Relaxed structures: MgZn2Te3

In MgZn2Te3, one Zn atom in 10 was replaced by Al, In or Bi. All runs used one cell of 30 atoms, in which the atoms and the lattice relaxed.

Al substituting for Zn in MgZn2Te3 (Imm2), 1 in 10, relaxed in PBEsol:
30
Lattice="6.5819 6.6126 3.144 6.5831 -6.6133 -3.1453 0.0002 8.7744 -6.1991" pbc="T T T"
Te 4.301 4.357 -7.7
Te 8.857 4.372 -7.705
Zn 4.388 2.15 -6.236
Zn 8.812 2.175 -6.229
Zn 4.34 6.534 -6.2
Zn 8.812 6.569 -6.228
Te 6.575 -2.225 -4.81
Te 6.59 2.186 -4.795
Te 6.582 6.588 -4.807
Te 6.58 10.97 -4.76
Te 2.277 6.591 -4.567
Te 10.891 6.596 -4.6
Mg 6.585 -4.405 -3.109
Mg 6.606 -0.021 -3.135
Zn 2.222 4.416 -3.067
Mg 6.56 4.394 -3.125
Zn 10.967 4.401 -3.136
Mg 6.554 8.759 -3.092
Mg 6.598 13.148 -3.048
Te 4.325 0.008 -1.475
Te 8.861 0.002 -1.492
Te 4.314 4.406 -1.47
Te 8.863 4.375 -1.489
Te 4.304 8.81 -1.453
Te 8.856 8.827 -1.457
Zn 4.347 2.232 0.029
Zn 8.805 2.163 0.028
Zn 4.325 6.606 -0.006
Al 8.812 6.592 0.017
Te 6.569 6.608 1.46

Al substituting for Zn in MgZn2Te3 (Imm2), 1 in 10, relaxed in r2SCAN:
30
Lattice="6.6139 6.6818 3.1383 6.6156 -6.6821 -3.1412 0.0012 8.8886 -6.2372" pbc="T T T"
Te 4.335 4.42 -7.739
Te 8.893 4.436 -7.744
Zn 4.413 2.193 -6.263
Zn 8.855 2.219 -6.259
Zn 8.852 6.655 -6.262
Zn 4.365 6.624 -6.238
Te 6.61 -2.236 -4.8
Te 6.624 2.222 -4.795
Te 6.614 6.674 -4.811
Te 6.613 11.108 -4.781
Te 2.279 6.68 -4.604
Te 10.953 6.674 -4.626
Zn 11.021 4.456 -3.153
Mg 6.618 -4.443 -3.12
Mg 6.636 -0.005 -3.147
Zn 2.23 4.486 -3.096
Mg 6.597 4.454 -3.146
Mg 6.59 8.879 -3.125
Mg 6.626 13.315 -3.094
Te 4.34 0.006 -1.493
Te 8.898 -0.009 -1.501
Te 8.897 4.42 -1.497
Te 4.343 4.456 -1.491
Te 4.335 8.909 -1.479
Te 8.892 8.926 -1.477
Zn 8.846 2.178 0.017
Zn 4.37 2.259 0.018
Zn 4.351 6.682 -0.025
Al 8.851 6.669 -0.012
Te 6.614 6.68 1.463

In substituting for Zn in MgZn2Te3 (Imm2), 1 in 10, relaxed in PBEsol:
30
Lattice="6.6116 6.6386 3.1364 6.6079 -6.6393 -3.1272 -0.0048 8.841 -6.2407" pbc="T T T"
Te 8.908 4.414 -7.733
Te 4.333 4.452 -7.747
Zn 4.398 2.23 -6.303
Zn 8.853 2.233 -6.235
Zn 4.401 6.608 -6.194
Zn 8.846 6.583 -6.232
Te 6.596 2.186 -4.851
Te 6.605 -2.204 -4.836
Te 6.632 6.595 -4.781
Te 6.626 11.093 -4.789
Te 10.901 6.611 -4.575
Te 2.299 6.699 -4.607
Zn 11.01 4.371 -3.155
Mg 6.578 8.852 -3.169
Mg 6.624 -4.366 -3.1
Mg 6.627 -0.001 -3.139
Mg 6.561 4.362 -3.144
Zn 2.236 4.534 -3.106
Mg 6.595 13.245 -3.033
Te 8.885 4.165 -1.609
Te 8.886 9.093 -1.607
Te 8.865 -0.067 -1.472
Te 4.311 4.438 -1.478
Te 4.337 8.812 -1.5
Te 4.462 0.018 -1.372
In 8.827 6.629 -0.059
Zn 8.854 2.103 0.033
Zn 4.405 2.266 0.043
Zn 4.315 6.633 0.019
Te 6.442 6.647 1.579

In substituting for Zn in MgZn2Te3 (Imm2), 1 in 10, relaxed in r2SCAN:
30
Lattice="6.6603 6.6829 3.1504 6.6576 -6.6835 -3.1434 -0.0037 8.9061 -6.2836" pbc="T T T"
Te 8.964 4.45 -7.794
Te 4.374 4.496 -7.806
Zn 4.431 2.259 -6.345
Zn 8.915 2.253 -6.277
Zn 8.908 6.63 -6.268
Zn 4.446 6.663 -6.227
Te 6.658 -2.218 -4.853
Te 6.643 2.201 -4.873
Te 6.686 6.641 -4.79
Te 6.675 11.181 -4.811
Te 10.988 6.656 -4.609
Te 2.306 6.75 -4.65
Mg 6.682 0 -3.159
Mg 6.613 4.388 -3.165
Zn 11.093 4.394 -3.175
Mg 6.633 8.924 -3.197
Mg 6.666 -4.399 -3.124
Zn 2.249 4.568 -3.135
Mg 6.635 13.35 -3.062
Te 8.943 4.182 -1.638
Te 8.946 9.165 -1.64
Te 8.922 -0.071 -1.484
Te 4.349 4.467 -1.5
Te 4.379 8.869 -1.528
Te 4.524 0.017 -1.381
In 8.898 6.675 -0.061
Zn 8.915 2.122 0.03
Zn 4.443 2.28 0.044
Zn 4.346 6.676 0.019
Te 6.48 6.692 1.595

Bi substituting for Zn in MgZn2Te3 (Imm2), 1 in 10, spin-polarized, relaxed in PBEsol:
30
Lattice="6.6293 6.613 3.1581 6.6637 -6.6471 -3.1589 -0.0223 8.7911 -6.2134" pbc="T T T"
Te 8.96 4.364 -7.764
Te 4.306 4.459 -7.724
Zn 4.344 2.216 -6.283
Zn 8.907 2.184 -6.27
Zn 8.897 6.501 -6.222
Zn 4.45 6.602 -6.147
Te 6.675 -2.198 -4.912
Te 6.624 2.191 -4.93
Te 6.696 6.567 -4.759
Te 6.677 11.074 -4.75
Te 10.961 6.582 -4.589
Te 2.315 6.659 -4.609
Mg 6.672 0.013 -3.237
Mg 6.557 4.324 -3.17
Zn 11.118 4.333 -3.23
Zn 2.258 4.426 -3.185
Mg 6.637 -4.259 -3.07
Mg 6.729 8.816 -3.109
Mg 6.621 13.239 -3.011
Te 8.944 3.983 -1.79
Te 4.376 8.795 -1.562
Te 8.861 -0.115 -1.511
Te 4.318 4.453 -1.493
Te 8.959 8.843 -1.451
Te 4.661 0.079 -1.302
Zn 8.898 2.064 -0.002
Zn 4.219 6.656 -0.026
Zn 4.46 2.339 0.082
Bi 8.767 6.017 0.421
Te 6.177 6.739 1.732

Bi substituting for Zn in MgZn2Te3 (Imm2), 1 in 10, spin-polarized, relaxed in r2SCAN:
30
Lattice="6.6822 6.6805 3.1728 6.7057 -6.7016 -3.1779 -0.0116 8.8781 -6.2593" pbc="T T T"
Te 9.02 4.425 -7.825
Te 4.362 4.514 -7.791
Zn 8.971 2.223 -6.315
Zn 4.382 2.259 -6.324
Zn 8.962 6.579 -6.266
Zn 4.495 6.672 -6.188
Te 6.719 -2.212 -4.924
Te 6.675 2.21 -4.946
Te 6.749 6.636 -4.776
Te 6.73 11.191 -4.777
Te 2.325 6.74 -4.656
Te 11.04 6.65 -4.614
Mg 6.727 0.015 -3.251
Mg 6.614 4.368 -3.204
Zn 11.201 4.375 -3.249
Zn 2.273 4.491 -3.211
Mg 6.682 -4.31 -3.107
Mg 6.771 8.915 -3.147
Mg 6.655 13.361 -3.024
Te 9.002 4.024 -1.809
Te 4.422 8.875 -1.579
Te 8.932 -0.107 -1.528
Te 4.367 4.497 -1.516
Te 9.014 8.994 -1.51
Te 4.705 0.083 -1.316
Zn 8.961 2.089 -0.005
Zn 4.278 6.714 -0.024
Zn 4.492 2.366 0.078
Bi 8.857 6.086 0.4
Te 6.257 6.786 1.743
